Relaxed structures: Zr4InGeN2

In Zr4InGeN2, every Ge atom was replaced by Si or Sn. Each began in the structure of Zr4InGeN2, and the atoms and the lattice relaxed within its symmetry.

Zr4InGeN2 (P-6m2), relaxed in vdW-DF3-opt2 (Quantum ESPRESSO):
{"group": "P-6m2", "cell": {"a": 3.285, "c": 14.147}, "sites": [["Ge", "1b", 0, 0, 0.5], ["In", "1e", "2/3", "1/3", 0], ["N", "2h", "1/3", "2/3", 0.2609], ["Zr", "2g", 0, 0, 0.1739], ["Zr", "2i", "2/3", "1/3", 0.3507]]}

Zr4InGeN2 (P-6m2), relaxed in rVV10 (Quantum ESPRESSO):
{"group": "P-6m2", "cell": {"a": 3.318, "c": 14.349}, "sites": [["Ge", "1b", 0, 0, 0.5], ["In", "1e", "2/3", "1/3", 0], ["N", "2h", "1/3", "2/3", 0.2609], ["Zr", "2g", 0, 0, 0.1737], ["Zr", "2i", "2/3", "1/3", 0.3505]]}

Zr4InGeN2 (P-6m2), relaxed in r2SCAN+D3(BJ)-ATM (our DFT code):
{"group": "P-6m2", "cell": {"a": 3.288, "c": 14.125}, "sites": [["Ge", "1b", 0, 0, 0.5], ["In", "1e", "2/3", "1/3", 0], ["N", "2h", "1/3", "2/3", 0.2616], ["Zr", "2g", 0, 0, 0.1744], ["Zr", "2i", "2/3", "1/3", 0.3513]]}

Zr4InGeN2 (P-6m2), relaxed in HSE06 (our DFT code):
{"group": "P-6m2", "cell": {"a": 3.286, "c": 14.111}, "sites": [["Ge", "1b", 0, 0, 0.5], ["In", "1e", "2/3", "1/3", 0], ["N", "2h", "1/3", "2/3", 0.2621], ["Zr", "2g", 0, 0, 0.176], ["Zr", "2i", "2/3", "1/3", 0.3514]]}

Zr4InGeN2 (P-6m2), relaxed in WC (SIESTA):
{"group": "P-6m2", "cell": {"a": 3.263, "c": 14.261}, "sites": [["Ge", "1b", 0, 0, 0.5], ["In", "1e", "2/3", "1/3", 0], ["N", "2h", "1/3", "2/3", 0.2601], ["Zr", "2g", 0, 0, 0.1735], ["Zr", "2i", "2/3", "1/3", 0.3492]]}

Zr4InSiN2 (P-6m2), relaxed in PBEsol (our DFT code):
{"group": "P-6m2", "cell": {"a": 3.255, "c": 14.029}, "sites": [["In", "1e", "2/3", "1/3", 0], ["N", "2h", "1/3", "2/3", 0.2625], ["Si", "1b", 0, 0, 0.5], ["Zr", "2g", 0, 0, 0.1756], ["Zr", "2i", "2/3", "1/3", 0.3532]]}

Zr4InSiN2 (P-6m2), relaxed in vdW-DF3-opt2 (Quantum ESPRESSO):
{"group": "P-6m2", "cell": {"a": 3.282, "c": 14.059}, "sites": [["In", "1e", "2/3", "1/3", 0], ["N", "2h", "1/3", "2/3", 0.2624], ["Si", "1b", 0, 0, 0.5], ["Zr", "2g", 0, 0, 0.175], ["Zr", "2i", "2/3", "1/3", 0.3537]]}

Zr4InSiN2 (P-6m2), relaxed in WC (SIESTA):
{"group": "P-6m2", "cell": {"a": 3.264, "c": 14.086}, "sites": [["In", "1e", "2/3", "1/3", 0], ["N", "2h", "1/3", "2/3", 0.2627], ["Si", "1b", 0, 0, 0.5], ["Zr", "2g", 0, 0, 0.1754], ["Zr", "2i", "2/3", "1/3", 0.3536]]}

Zr4InSnN2 (P-6m2), relaxed in PBEsol (our DFT code):
{"group": "P-6m2", "cell": {"a": 3.263, "c": 14.696}, "sites": [["In", "1e", "2/3", "1/3", 0], ["N", "2h", "1/3", "2/3", 0.2508], ["Sn", "1b", 0, 0, 0.5], ["Zr", "2g", 0, 0, 0.1678], ["Zr", "2i", "2/3", "1/3", 0.3373]]}

Zr4InSnN2 (P-6m2), relaxed in vdW-DF3-opt2 (Quantum ESPRESSO):
{"group": "P-6m2", "cell": {"a": 3.286, "c": 14.739}, "sites": [["In", "1e", "2/3", "1/3", 0], ["N", "2h", "1/3", "2/3", 0.2508], ["Sn", "1b", 0, 0, 0.5], ["Zr", "2g", 0, 0, 0.1673], ["Zr", "2i", "2/3", "1/3", 0.3377]]}

Zr4InSnN2 (P-6m2), relaxed in rVV10 (Quantum ESPRESSO):
{"group": "P-6m2", "cell": {"a": 3.322, "c": 14.935}, "sites": [["In", "1e", "2/3", "1/3", 0], ["N", "2h", "1/3", "2/3", 0.2504], ["Sn", "1b", 0, 0, 0.5], ["Zr", "2g", 0, 0, 0.1672], ["Zr", "2i", "2/3", "1/3", 0.3375]]}

Zr4InSnN2 (P-6m2), relaxed in r2SCAN+D3(BJ)-ATM (our DFT code):
{"group": "P-6m2", "cell": {"a": 3.282, "c": 14.765}, "sites": [["In", "1e", "2/3", "1/3", 0], ["N", "2h", "1/3", "2/3", 0.2507], ["Sn", "1b", 0, 0, 0.5], ["Zr", "2g", 0, 0, 0.1675], ["Zr", "2i", "2/3", "1/3", 0.3378]]}

Zr4InSnN2 (P-6m2), relaxed in HSE06 (our DFT code):
{"group": "P-6m2", "cell": {"a": 3.277, "c": 14.783}, "sites": [["In", "1e", "2/3", "1/3", 0], ["N", "2h", "1/3", "2/3", 0.2506], ["Sn", "1b", 0, 0, 0.5], ["Zr", "2g", 0, 0, 0.1681], ["Zr", "2i", "2/3", "1/3", 0.3366]]}

Zr4InSnN2 (P-6m2), relaxed in WC (SIESTA):
{"group": "P-6m2", "cell": {"a": 3.273, "c": 14.764}, "sites": [["In", "1e", "2/3", "1/3", 0], ["N", "2h", "1/3", "2/3", 0.2507], ["Sn", "1b", 0, 0, 0.5], ["Zr", "2g", 0, 0, 0.1676], ["Zr", "2i", "2/3", "1/3", 0.3373]]}
